Relaxed structures: Hf2ZrO6

In Hf2ZrO6, every Zr atom was replaced by Ti, Ge or Sn. Each began in the structure of Hf2ZrO6, and the atoms and the lattice relaxed within its symmetry.

Hf2ZrO6 (I4/mmm), unstable to distortion according to a learned potential, relaxed in PBEsol (VASP):
{"group": "I4/mmm", "cell": {"a": 3.561, "c": 15.108}, "sites": [["Hf", "4e", 0, 0, 0.167], ["O", "4d", 0, 0.5, 0.25], ["O", "8g", 0, 0.5, 0.0843], ["Zr", "2b", 0, 0, 0.5]]}

Hf2TiO6 (I4/mmm), unstable to distortion according to a learned potential, relaxed in PBEsol (VASP):
{"group": "I4/mmm", "cell": {"a": 3.5, "c": 14.844}, "sites": [["Hf", "4e", 0, 0, 0.1648], ["O", "4d", 0, 0.5, 0.25], ["O", "8g", 0, 0.5, 0.0802], ["Ti", "2b", 0, 0, 0.5]]}

Hf2SnO6 (I4/mmm), unstable to distortion according to a learned potential, relaxed in PBEsol (VASP):
{"group": "I4/mmm", "cell": {"a": 3.568, "c": 15.134}, "sites": [["Hf", "4e", 0, 0, 0.1675], ["O", "4d", 0, 0.5, 0.25], ["O", "8g", 0, 0.5, 0.0844], ["Sn", "2b", 0, 0, 0.5]]}

Hf2TiO6 (I4/mmm), held on the lattice of Hf2ZrO6, relaxed in PBEsol (VASP):
{"group": "I4/mmm", "cell": {"a": 3.561, "c": 15.108}, "sites": [["Hf", "4e", 0, 0, 0.165], ["O", "4d", 0, 0.5, 0.25], ["O", "8g", 0, 0.5, 0.0806], ["Ti", "2b", 0, 0, 0.5]]}
